Relaxed structures: In7P5As2

One point defect at a time was put into In7P5As2: P-on-As antisite; As-on-In antisite (site 4 of 4). The perfect cell has 28 atoms. Its lattice was held, and the atoms relaxed.

In7P5As2 (Cm), relaxed in PBEsol (VASP):
{"group": "Cm", "cell": {"a": 7.268, "b": 29.413, "c": 4.202, "beta": 125.32}, "sites": [["As", "4b", 0.2505, 0.2131, 0.7505], ["In", "2a", 0.004, 0.5, 0.004], ["In", "4b", 0.0042, 0.0702, 0.004], ["In", "4b", 0.0046, 0.3601, 0.0047], ["In", "4b", 0.4894, 0.2883, 0.9894], ["P", "2a", 0.2506, 0.5, 0.7507], ["P", "4b", 0.249, 0.36, 0.7491], ["P", "4b", 0.2501, 0.0701, 0.7499]]}

A neutral P-on-As antisite in In7P5As2 (Cm), 28-atom cell, relaxed in PBEsol (VASP):
28
Lattice="4.2018 0 -5.9302 4.2018 0 5.9302 2.1009 -14.7064 2.9651" pbc="T T T"
In 6.302 -8.406 -2.881
P 6.303 -14.698 -1.486
P 6.303 -10.547 -1.479
P 6.302 -6.262 -1.48
P 2.102 -2.065 -1.483
P 6.304 -2.097 -1.484
In 4.201 -10.58 -0.022
In 4.244 -6.228 0.023
In 8.36 -6.227 0.024
In 4.201 -2.078 -0.019
P 8.404 -12.653 1.482
P 4.202 -12.64 1.484
As 4.198 -8.419 1.48
As 8.408 -8.423 1.479
P 4.199 -4.142 1.487
P 8.406 -4.137 1.486
P 4.201 -0.007 1.48
In 2.101 -12.619 2.947
In 6.303 -12.644 2.944
In 6.302 -4.12 2.933
In 2.101 -0.021 2.948
In 6.302 0 2.946
In 6.303 -8.478 3.023
In 2.1 -4.181 2.956
As 6.302 -6.269 4.448
P 6.303 -10.585 4.454
In 4.203 -10.589 5.909
In 4.205 -2.068 5.912

A neutral As-on-In antisite (site 4 of 4) in In7P5As2 (Cm), 28-atom cell, relaxed in PBEsol (VASP):
28
Lattice="4.2018 0 -5.9302 4.2018 0 5.9302 2.1009 -14.7064 2.9651" pbc="T T T"
P 4.198 0 -4.433
In 6.298 -8.47 -2.902
P 6.294 -10.587 -1.483
As 6.302 -6.243 -1.496
P 2.101 -2.062 -1.478
P 6.303 -2.019 -1.494
In 4.203 -10.588 -0.022
In 4.202 -2.052 -0.02
In 4.207 -6.223 0.061
In 8.399 -6.236 0.063
P 8.404 -12.687 1.471
P 4.202 -12.644 1.488
As 8.403 -8.463 1.469
As 4.202 -8.436 1.482
P 4.21 -4.113 1.485
P 8.395 -4.119 1.482
P 4.205 0 1.498
In 2.102 -12.652 2.946
In 6.303 -12.654 2.945
In 2.099 -4.086 2.92
In 6.304 -4.118 2.943
As 2.1 0 2.948
In 6.307 -8.484 3.026
In 6.303 0 2.954
As 6.303 -6.271 4.448
P 6.311 -10.593 4.45
In 4.2 -10.62 5.885
In 4.203 -2.055 5.911
